Relaxed structures: Cd2I3Cl

One point defect at a time was put into Cd2I3Cl: Cl-on-I antisite; Cd vacancy (next to 2 Cl and 4 I); Cd interstitial. The perfect cell has 24 atoms. Its lattice was held, and the atoms relaxed.

Cd2I3Cl (R-3m), relaxed in r2SCAN+D3(BJ) (VASP):
{"group": "R-3m", "cell": {"a": 8.301, "c": 20.516}, "sites": [["Cd", "3b", 0, 0, 0.5], ["Cd", "9d", 0, 0.5, 0.5], ["Cl", "6c", 0, 0, 0.2313], ["I", "18h", 0.0009, 0.5005, 0.2522]]}

Cd2I3Cl (R-3m), relaxed in LDA (CP2K):
{"group": "R-3m", "cell": {"a": 8.194, "c": 20.086}, "sites": [["Cd", "3b", 0, 0, 0.5], ["Cd", "9d", 0, 0.5, 0.5], ["Cl", "6c", 0, 0, 0.2323], ["I", "18h", 0.0009, 0.5005, 0.2534]]}

A neutral Cl-on-I antisite in Cd2I3Cl (R-3m), 24-atom cell, relaxed in r2SCAN+D3(BJ) (VASP):
24
Lattice="8.3007 0 0 4.1503 -7.1886 0 0 4.7924 -13.6774" pbc="T T T"
Cl 8.362 2.361 -12.367
I 6.29 -1.236 -11.927
I 10.424 -1.229 -11.938
I 4.201 2.37 -11.938
I 4.095 -2.369 -8.537
I 2.004 1.239 -8.538
I 6.175 1.233 -8.537
Cl 8.233 -2.357 -8.114
Cd 8.259 -4.742 -6.798
Cd 12.357 -4.738 -6.762
Cd 6.163 -1.162 -6.783
Cd 10.311 -1.187 -6.798
Cl 10.299 -3.55 -5.451
Cl 4.089 0.035 -5.468
I 6.166 -3.575 -5.037
I 8.255 0.042 -5.037
I 8.375 -4.83 -1.792
I 2.145 -1.244 -1.792
I 6.28 -1.23 -1.752
Cl 4.227 -4.837 -1.337
Cd 2.14 -3.632 -0.026
Cd 6.293 -3.633 -0.012
Cd 0.067 -0.039 -0.012
Cd 4.201 -0.029 -0.023

A neutral Cl-on-I antisite in Cd2I3Cl (R-3m), 24-atom cell, relaxed in PBE+D3(BJ) (VASP):
24
Lattice="8.2907 0 0 4.1453 -7.1799 0 0 4.7866 -13.5233" pbc="T T T"
Cl 8.346 2.361 -12.181
I 6.278 -1.231 -11.763
I 10.407 -1.226 -11.775
I 4.192 2.37 -11.775
I 4.092 -2.37 -8.468
I 2.003 1.237 -8.474
I 6.171 1.231 -8.468
Cl 8.229 -2.358 -8.07
Cd 8.249 -4.741 -6.724
Cd 12.348 -4.736 -6.681
Cd 6.162 -1.164 -6.713
Cd 10.303 -1.183 -6.724
Cl 10.288 -3.546 -5.352
Cl 4.09 0.032 -5.368
I 6.167 -3.574 -4.955
I 8.251 0.036 -4.955
I 8.364 -4.82 -1.798
I 2.138 -1.243 -1.798
I 6.268 -1.226 -1.759
Cl 4.219 -4.829 -1.363
Cd 2.133 -3.625 -0.021
Cd 6.282 -3.627 -0.011
Cd 0.064 -0.037 -0.011
Cd 4.189 -0.025 -0.024

A neutral Cl-on-I antisite in Cd2I3Cl (R-3m), 24-atom cell, relaxed in LDA (CP2K):
24
Lattice="8.194 0 0 4.097 -7.0962 0 0 4.7308 -13.3909" pbc="T T T"
Cl 8.258 2.329 -12.087
I 6.211 -1.221 -11.651
I 10.293 -1.214 -11.667
I 4.149 2.338 -11.667
I 4.043 -2.338 -8.377
I 1.973 1.227 -8.384
I 6.095 1.216 -8.377
Cl 8.123 -2.324 -7.967
Cd 8.146 -4.683 -6.661
Cd 10.177 -1.165 -6.661
Cd 12.201 -4.679 -6.614
Cd 6.084 -1.147 -6.637
Cl 10.162 -3.502 -5.323
Cl 4.034 0.036 -5.335
I 6.093 -3.531 -4.907
I 8.152 0.037 -4.907
I 8.265 -4.768 -1.774
I 2.116 -1.226 -1.774
I 6.2 -1.214 -1.74
Cl 4.176 -4.777 -1.328
Cd 2.114 -3.586 -0.028
Cd 6.214 -3.587 -0.01
Cd 0.068 -0.04 -0.01
Cd 4.147 -0.029 -0.021

A neutral Cd vacancy (next to 2 Cl and 4 I) in Cd2I3Cl (R-3m), 24-atom cell, spin-polarized, relaxed in r2SCAN+D3(BJ) (VASP):
{"group": "C2/m", "cell": {"a": 14.377, "b": 8.301, "c": 14.493, "beta": 109.31}, "sites": [["Cd", "2b", 0, 0.5, 0], ["Cd", "2c", 0, 0, 0.5], ["Cd", "2d", 0, 0.5, 0.5], ["Cd", "4e", 0.25, 0.25, 0], ["Cd", "4f", 0.25, 0.25, 0.5], ["Cl", "4i", 0.1335, 0.5, 0.4032], ["Cl", "4i", 0.1687, 0, 0.8929], ["I", "4i", 0.1224, 0, 0.3704], ["I", "4i", 0.1236, 0.5, 0.8665], ["I", "8j", 0.1043, 0.2255, 0.1106], ["I", "8j", 0.1277, 0.2485, 0.6287]]}

A neutral Cd vacancy (next to 2 Cl and 4 I) in Cd2I3Cl (R-3m), 24-atom cell, spin-polarized, relaxed in PBE+D3(BJ) (VASP) (doubtful):
{"group": "C2/m", "cell": {"a": 14.36, "b": 8.291, "c": 14.345, "beta": 109.49}, "sites": [["Cd", "2b", 0, 0.5, 0], ["Cd", "2c", 0, 0, 0.5], ["Cd", "2d", 0, 0.5, 0.5], ["Cd", "4e", 0.25, 0.25, 0], ["Cd", "4f", 0.25, 0.25, 0.5], ["Cl", "4i", 0.1326, 0.5, 0.4003], ["Cl", "4i", 0.1611, 0, 0.8951], ["I", "4i", 0.1179, 0.5, 0.8634], ["I", "4i", 0.1216, 0, 0.3693], ["I", "8j", 0.1156, 0.2333, 0.121], ["I", "8j", 0.1283, 0.2489, 0.6311]]}

A neutral Cd interstitial in Cd2I3Cl (R-3m), 24-atom cell, relaxed in r2SCAN+D3(BJ) (VASP):
{"group": "C2/m", "cell": {"a": 14.377, "b": 8.301, "c": 14.493, "beta": 109.31}, "sites": [["Cd", "2b", 0, 0.5, 0], ["Cd", "4i", 0.2374, 0.5, 0.7332], ["Cd", "4i", 0.2434, 0, 0.7465], ["Cd", "8j", 0.0077, 0.2466, 0.2594], ["Cl", "4i", 0.1028, 0.5, 0.8403], ["Cl", "4i", 0.1186, 0, 0.3584], ["I", "4i", 0.1182, 0, 0.8741], ["I", "4i", 0.1333, 0.5, 0.3831], ["I", "8j", 0.1166, 0.2437, 0.6137], ["I", "8j", 0.135, 0.2381, 0.1292]]}

A neutral Cd interstitial in Cd2I3Cl (R-3m), 24-atom cell, relaxed in PBE+D3(BJ) (VASP):
{"group": "C2/m", "cell": {"a": 14.36, "b": 8.291, "c": 14.345, "beta": 109.49}, "sites": [["Cd", "2b", 0, 0.5, 0], ["Cd", "4i", 0.2372, 0.5, 0.7329], ["Cd", "4i", 0.2445, 0, 0.7479], ["Cd", "8j", 0.0066, 0.2462, 0.2584], ["Cl", "4i", 0.1042, 0.5, 0.8465], ["Cl", "4i", 0.119, 0, 0.3605], ["I", "4i", 0.1197, 0, 0.8773], ["I", "4i", 0.1325, 0.5, 0.3836], ["I", "8j", 0.1163, 0.2428, 0.6121], ["I", "8j", 0.1326, 0.2377, 0.125]]}

A neutral Cd interstitial in Cd2I3Cl (R-3m), 24-atom cell, relaxed in LDA (CP2K):
{"group": "C2/m", "cell": {"a": 14.192, "b": 8.194, "c": 14.202, "beta": 109.46}, "sites": [["Cd", "2b", 0, 0.5, 0], ["Cd", "4i", 0.2357, 0.5, 0.7339], ["Cd", "4i", 0.2434, 0, 0.7479], ["Cd", "8j", 0.0084, 0.2466, 0.2582], ["Cl", "4i", 0.1015, 0.5, 0.8458], ["Cl", "4i", 0.1207, 0, 0.3587], ["I", "4i", 0.1181, 0, 0.8765], ["I", "4i", 0.1341, 0.5, 0.3839], ["I", "8j", 0.1151, 0.2429, 0.6128], ["I", "8j", 0.1335, 0.2387, 0.1248]]}
